Crystal record: Y2Ni2AlGa3 (Cm)

This crystal was built from YNiGa2 (Cmcm) by replacing 25% of the Ga by Al in an ordered pattern.

The geometry is from r2SCAN (500 eV cutoff) under symmetry constraints. Values from the hybrid HSE06, PBEsol and the machine-learned potential MACE-MPA-0 follow a separate relaxation.

Computing times, on virtual CPUs of a shared AMD EPYC server
Method | k-points | One run
r2SCAN | 9×9×5 | 2.6 min on 1 CPU
PBEsol | 9×9×5 | 1.7 min on 1 CPU
r2SCAN+rVV10 | 9×9×5 | 92 s on 1 CPU
HSE06 | 7×7×4 | 95 s on 4 CPUs
MACE-MPA-0 | n/a | under 1 s on 1 CPU
One run is the wall time to compute the 8-atom cell from scratch, at fixed geometry with those k-points, plus any analysis of its bands, orbitals and charges, which differs between methods.

The properties listed below are for a state with no moment on Ni. HSE06 tends to make a metal's bands too wide and its moments too large, so a GGA is often nearer to measurement. The density of states is a broadened average over interpolated bands, and can be 20% or more from the value at the Fermi level itself.

data_Y2Ni2AlGa3
_symmetry_space_group_name_H-M 'Cm'
_symmetry_Int_Tables_number 8
_cell_length_a 10.243
_cell_length_b 4.04
_cell_length_c 6.683
_cell_angle_alpha 90
_cell_angle_beta 90.54
_cell_angle_gamma 90
loop_
_atom_site_label
_atom_site_fract_x
_atom_site_fract_y
_atom_site_fract_z
Ni1 0.7881 0 0.252
Ni2 0.2154 0 0.7457
Al1 0.3404 0 0.0566
Ga1 0.6536 0 0.9457
Ga2 0.6514 0 0.5556
Ga3 0.3498 0 0.4452
Y1 0.0656 0 0.2516
Y2 0.9356 0 0.7474

Property | r2SCAN | HSE06 | PBEsol | MACE-MPA-0
Formation energy (eV/atom) | −0.703 | −0.730 | −0.694 | −0.661
Volume per atom (Å³) | 17.29 | 17.31 | 16.87 | 17.49
Bulk modulus (GPa) | 99 | 98 | 101 | 82
Density of states within 0.4 eV of E_F (states/eV per atom) | 0.39 | 0.33 | 0.45 | n/a
Shear modulus (GPa) | 58 | 57 | 56 | 45
Debye temperature from elasticity (K) | 385 | 383 | 377 | 341

It has no band gap in r2SCAN, and the states at the Fermi level are mainly Y d and Ga p. It has none in HSE06 either.

At 0 K, PBEsol finds no imaginary vibration at the zone centre.